Computed properties of C6H18Br2N2Pd (C2/m)

This crystal was built from C6H18Cl2N2Pd (C2/m) by replacing Cl by Br.

r2SCAN+rVV10: meta-GGA DFT (our DFT code), gave the structure
HSE06: hybrid DFT (VASP), at the r2SCAN+rVV10 geometry
rVV10: plane-wave DFT (Quantum ESPRESSO), relaxed for itself
GLLB-SC: DFT with a model potential (GPAW), at the r2SCAN+rVV10 geometry

Computing times, on virtual CPUs of a shared AMD EPYC server
Method | k-points | One run
r2SCAN+rVV10 (our DFT code) | 3×3×3 | 35 s on 1 CPU
r2SCAN+rVV10 (VASP) | 3×3×3 | not given
rVV10 (Quantum ESPRESSO) | 3×3×3 | not given
GLLB-SC (GPAW) | 3×3×3 | not given
HSE12s (our DFT code) | 2×2×2 | 41 s on 1 CPU
HSE06 (VASP) | 2×2×2 | not given
HSE06+BSE (VASP) | 5×5×4 | not given
One run is the wall time to compute the 29-atom cell from scratch, at fixed geometry with those k-points, plus any analysis of its bands, orbitals and charges, which differs between methods. The time of a method with +BSE in its name includes its semilocal bands and screening, but not the run whose gap it borrows.

The formation energy's elemental references include the Br2 molecule and diamond-cubic C.

Property | r2SCAN+rVV10 | HSE06 | rVV10 | GLLB-SC
Band gap (eV) | 2.26 | 3.50 | 1.72 | 3.42
Formation energy (eV/atom) | −0.310 | n/a | −0.309 | n/a
Volume per atom (Å³) | 10.04 | n/a | 10.15 | n/a

In r2SCAN+rVV10 the gap is nearly direct; the valence edge is mainly Pd d and Br p. Excitons were added by the Bethe-Salpeter equation (HSE06+BSE, in VASP), on r2SCAN bands moved rigidly to the gap of HSE06. In tests, such excitons' binding energies lay 10 to 90% above those of published calculations. The ions are held still. In a polar crystal their screening weakens the real binding, at times severalfold if it is well under 1 eV. In HSE06+BSE, the lowest direct exciton's binding energy is 2.43 eV. The binding energy counts from the smallest direct gap, and that exciton is dark or weak.

{"space_group": "C2/m (No. 12)", "abc_angstrom": [8.992, 8.602, 7.535], "angles": [90, 92.23, 90], "sites": [["H", "8j", 0.247, 0.4054, 0.1044], ["H", "8j", 0.0944, 0.1026, 0.6319], ["H", "8j", 0.1293, 0.3981, 0.4002], ["H", "4i", 0.3687, 0, 0.2863], ["H", "8j", 0.2028, 0.1024, 0.3221], ["C", "4i", 0.1617, 0, 0.6651], ["C", "4i", 0.3037, 0, 0.5615], ["C", "4i", 0.268, 0, 0.3624], ["N", "4i", 0.81, 0, 0.1406], ["Br", "4g", 0, 0.2832, 0], ["Pd", "2a", 0, 0, 0]]}

Pd has 2 Br at 2.44 and 2 N at 2.04 Å.